Relaxed structures: Cs2LiYCl6

In Cs2LiYCl6, one Cs atom in 8 was replaced by Rb or Tl. All runs used one cell of 40 atoms, in which the atoms and the lattice relaxed.

Cs2LiYCl6 (Fm-3m), relaxed in r2SCAN (our DFT code):
{"group": "Fm-3m", "cell": {"a": 10.493}, "sites": [["Cl", "24e", 0, 0, 0.2511], ["Cs", "8c", 0.25, 0.25, 0.25], ["Li", "4b", 0, 0, 0.5], ["Y", "4a", 0, 0, 0]]}

Rb substituting for Cs in Cs2LiYCl6 (Fm-3m), 1 in 8, relaxed in r2SCAN (our DFT code):
{"group": "P-43m", "cell": {"a": 10.475}, "sites": [["Cl", "12i", 0.0009, 0.2505, 0.7495], ["Cl", "12i", 0.2518, 0.2518, 0.5017], ["Cs", "1a", 0, 0, 0], ["Cs", "3c", 0, 0.5, 0.5], ["Cs", "3d", 0, 0, 0.5], ["Li", "4e", 0.2507, 0.2507, 0.7493], ["Rb", "1b", 0.5, 0.5, 0.5], ["Y", "4e", 0.2506, 0.2506, 0.2506]]}

Rb substituting for Cs in Cs2LiYCl6 (Fm-3m), 1 in 8, relaxed in PBEsol (VASP):
{"group": "P-43m", "cell": {"a": 10.343}, "sites": [["Cl", "12i", 0.0018, 0.2503, 0.7497], ["Cl", "12i", 0.2515, 0.2515, 0.5024], ["Cs", "1a", 0, 0, 0], ["Cs", "3c", 0, 0.5, 0.5], ["Cs", "3d", 0, 0, 0.5], ["Li", "4e", 0.25, 0.25, 0.75], ["Rb", "1b", 0.5, 0.5, 0.5], ["Y", "4e", 0.2506, 0.2506, 0.2506]]}

Rb substituting for Cs in Cs2LiYCl6 (Fm-3m), 1 in 8, relaxed in LDA (SIESTA):
{"group": "P-43m", "cell": {"a": 10.117}, "sites": [["Cl", "12i", 0.0042, 0.2504, 0.7496], ["Cl", "12i", 0.2518, 0.2518, 0.5051], ["Cs", "1a", 0, 0, 0], ["Cs", "3c", 0, 0.5, 0.5], ["Cs", "3d", 0, 0, 0.5], ["Li", "4e", 0.2498, 0.2498, 0.7502], ["Rb", "1b", 0.5, 0.5, 0.5], ["Y", "4e", 0.2508, 0.2508, 0.2508]]}

Tl substituting for Cs in Cs2LiYCl6 (Fm-3m), 1 in 8, relaxed in r2SCAN (our DFT code):
{"group": "P-43m", "cell": {"a": 10.464}, "sites": [["Cl", "12i", 0.0007, 0.2507, 0.7493], ["Cl", "12i", 0.2527, 0.2527, 0.5022], ["Cs", "1a", 0, 0, 0], ["Cs", "3c", 0, 0.5, 0.5], ["Cs", "3d", 0, 0, 0.5], ["Li", "4e", 0.251, 0.251, 0.749], ["Tl", "1b", 0.5, 0.5, 0.5], ["Y", "4e", 0.2511, 0.2511, 0.2511]]}

Tl substituting for Cs in Cs2LiYCl6 (Fm-3m), 1 in 8, relaxed in PBEsol (VASP):
{"group": "P-43m", "cell": {"a": 10.326}, "sites": [["Cl", "12i", 0.0016, 0.2507, 0.7493], ["Cl", "12i", 0.2528, 0.2528, 0.5032], ["Cs", "1a", 0, 0, 0], ["Cs", "3c", 0, 0.5, 0.5], ["Cs", "3d", 0, 0, 0.5], ["Li", "4e", 0.2506, 0.2506, 0.7494], ["Tl", "1b", 0.5, 0.5, 0.5], ["Y", "4e", 0.2512, 0.2512, 0.2512]]}

Tl substituting for Cs in Cs2LiYCl6 (Fm-3m), 1 in 8, relaxed in LDA (SIESTA):
{"group": "P-43m", "cell": {"a": 10.103}, "sites": [["Cl", "12i", 0.0041, 0.2506, 0.7494], ["Cl", "12i", 0.2528, 0.2528, 0.5057], ["Cs", "1a", 0, 0, 0], ["Cs", "3c", 0, 0.5, 0.5], ["Cs", "3d", 0, 0, 0.5], ["Li", "4e", 0.2497, 0.2497, 0.7503], ["Tl", "1b", 0.5, 0.5, 0.5], ["Y", "4e", 0.2514, 0.2514, 0.2514]]}
